Relaxed structures: NiPt

In NiPt, every Ni atom was replaced by Fe, Co or Pd. Each began in the structure of NiPt, and the atoms and the lattice relaxed within its symmetry.

NiPt (Imm2), spin-polarized, relaxed in PBEsol (VASP):
{"group": "Imm2", "cell": {"a": 3.721, "b": 3.769, "c": 14.677}, "sites": [["Ni", "2a", 0, 0, 0.0051], ["Ni", "2b", 0, 0.5, 0.1217], ["Ni", "2b", 0, 0.5, 0.6214], ["Ni", "2b", 0, 0.5, 0.878], ["Pt", "2a", 0, 0, 0.2452], ["Pt", "2a", 0, 0, 0.5058], ["Pt", "2a", 0, 0, 0.7436], ["Pt", "2b", 0, 0.5, 0.3793]]}

FePt (Imm2), spin-polarized, relaxed in PBEsol (VASP):
{"group": "Imm2", "cell": {"a": 3.773, "b": 3.778, "c": 15.075}, "sites": [["Fe", "2a", 0, 0, 0.1226], ["Fe", "2a", 0, 0, 0.624], ["Fe", "2a", 0, 0, 0.8788], ["Fe", "2b", 0, 0.5, 0.0015], ["Pt", "2a", 0, 0, 0.3785], ["Pt", "2b", 0, 0.5, 0.2463], ["Pt", "2b", 0, 0.5, 0.504], ["Pt", "2b", 0, 0.5, 0.7442]]}

PdPt (Imm2), relaxed in PBEsol (VASP):
{"group": "Imm2", "cell": {"a": 3.889, "b": 3.893, "c": 15.572}, "sites": [["Pd", "2a", 0, 0, 0.3745], ["Pd", "2a", 0, 0, 0.6244], ["Pd", "2a", 0, 0, 0.8763], ["Pd", "2b", 0, 0.5, 0.9998], ["Pt", "2a", 0, 0, 0.1247], ["Pt", "2b", 0, 0.5, 0.2508], ["Pt", "2b", 0, 0.5, 0.5], ["Pt", "2b", 0, 0.5, 0.7495]]}

PdPt (Imm2), held on the lattice of NiPt, relaxed in PBEsol (VASP):
{"group": "Imm2", "cell": {"a": 3.721, "b": 3.769, "c": 14.677}, "sites": [["Pd", "2a", 0, 0, 0.0008], ["Pd", "2b", 0, 0.5, 0.1248], ["Pd", "2b", 0, 0.5, 0.6235], ["Pd", "2b", 0, 0.5, 0.8759], ["Pt", "2a", 0, 0, 0.2497], ["Pt", "2a", 0, 0, 0.5007], ["Pt", "2a", 0, 0, 0.7488], ["Pt", "2b", 0, 0.5, 0.3758]]}
